K2PdF3Br (Amm2)

The starting structure is a calculated one, made by putting other elements into a structure from the Materials Project or the Crystallography Open Database and relaxing it with the learned potential PET-OMat.

How was it computed?
The geometry is from PBEsol (our DFT code, 420 eV cutoff) under symmetry constraints. Single-point runs followed with the hybrid HSE06 (our DFT code). Values from the machine-learned potential SevenNet-0 follow a separate relaxation.

Computing times, on virtual CPUs of a shared AMD EPYC server
Method | k-points | One run
PBEsol (our DFT code) | 7×4×4 | 24 s on 1 CPU
r2SCAN (our DFT code) | 7×4×4 | 20 s on 1 CPU
OFR2 (VASP) | 7×4×4 | not given
DD-RSH-CAM (VASP) | 4×3×3 | not given
HSE06 (our DFT code) | 7×4×4 | 47 s on 2 CPUs
RPA@r2SCAN (VASP) | n/a | not given
SevenNet-0 | n/a | under 1 s on 1 CPU
One run is the wall time to compute the 7-atom cell from scratch, at fixed geometry with those k-points, plus any analysis of its bands, orbitals and charges, which differs between methods. One run of DD-RSH-CAM (VASP) leaves out the run for its permittivity. The RPA's time for a cell covers about twenty starts of its program, on the primitive cell and several k-meshes, which count as one run.

The formation energy's elemental references include the Br2 molecule.

What does the calculation predict?
Property | PBEsol | HSE06 | SevenNet-0
Band gap (eV) | 1.05 | 2.66 | n/a
Formation energy (eV/atom) | −1.938 | n/a | −1.927
Volume per atom (Å³) | 20.01 | n/a | 21.44
Bulk modulus (GPa) | 22 | n/a | 18
Harmonic-mean electron mass (m_e) | 1.201 | 1.181 | n/a
Shear modulus (GPa) | 10 | n/a | 8

In PBEsol the gap is nearly direct; the valence edge is mainly Br p and Pd d; the conduction edge is mainly Pd d and F p. The hybrid DD-RSH-CAM in the program VASP disagrees on the band gap, giving 5.21 eV. PBEsol+DMFT in the program w2dynamics has no result, as its Monte Carlo chains stayed in different states.

What is known of its stability?
At 0 K, PBEsol finds no imaginary vibration at the zone centre. The RPA's numerical error is about 5 meV per atom in a crystal with a clear gap and 15 in one without, or at times three times that, so it doesn't resolve smaller differences. In RPA@r2SCAN (VASP), at the PBEsol geometry and so with some strain energy, this crystal's formation energy from the elements is −2.092 eV/atom.

Where are the atoms?
data_K2PdF3Br
_symmetry_space_group_name_H-M 'Amm2'
_symmetry_Int_Tables_number 38
_cell_length_a 3.654
_cell_length_b 9.875
_cell_length_c 7.763
_cell_angle_alpha 90
_cell_angle_beta 90
_cell_angle_gamma 90
loop_
_atom_site_label
_atom_site_fract_x
_atom_site_fract_y
_atom_site_fract_z
F1 0.5 0 0.0241
F2 0.5 0.1992 0.2749
K1 0 0.2919 0.4997
Br1 0.5 0 0.5895
Pd1 0.5 0 0.2838